Relaxed structures: SrSi2

In SrSi2, one Si atom in 18 was replaced by As or Sb. All runs used one cell of 27 atoms, in which the atoms and the lattice relaxed.

As substituting for Si in SrSi2 (P-3m1), 1 in 18, relaxed in PBEsol (VASP):
{"group": "R3m", "cell": {"a": 11.934, "c": 15.024}, "sites": [["As", "3a", 0, 0, 0.9217], ["Si", "3a", 0, 0, 0.2522], ["Si", "3a", 0, 0, 0.5874], ["Si", "9b", 0.1021, 0.5511, 0.6381], ["Si", "9b", 0.1103, 0.5551, 0.3024], ["Si", "9b", 0.1111, 0.2221, 0.3021], ["Si", "18c", 0.0005, 0.3327, 0.252], ["Sr", "9b", 0.2199, 0.1099, 0.4458], ["Sr", "9b", 0.2213, 0.4426, 0.4428], ["Sr", "9b", 0.2219, 0.111, 0.111]]}

Sb substituting for Si in SrSi2 (P-3m1), 1 in 18, relaxed in PBEsol (VASP):
{"group": "R3m", "cell": {"a": 12.003, "c": 15.123}, "sites": [["Sb", "3a", 0, 0, 0.9222], ["Si", "3a", 0, 0, 0.2502], ["Si", "3a", 0, 0, 0.5908], ["Si", "9b", 0.0903, 0.5452, 0.6423], ["Si", "9b", 0.1094, 0.5547, 0.3022], ["Si", "9b", 0.1102, 0.2203, 0.3009], ["Si", "18c", 0.0005, 0.3355, 0.9178], ["Sr", "9b", 0.2156, 0.1078, 0.4486], ["Sr", "9b", 0.2189, 0.4377, 0.4385], ["Sr", "9b", 0.222, 0.111, 0.1107]]}
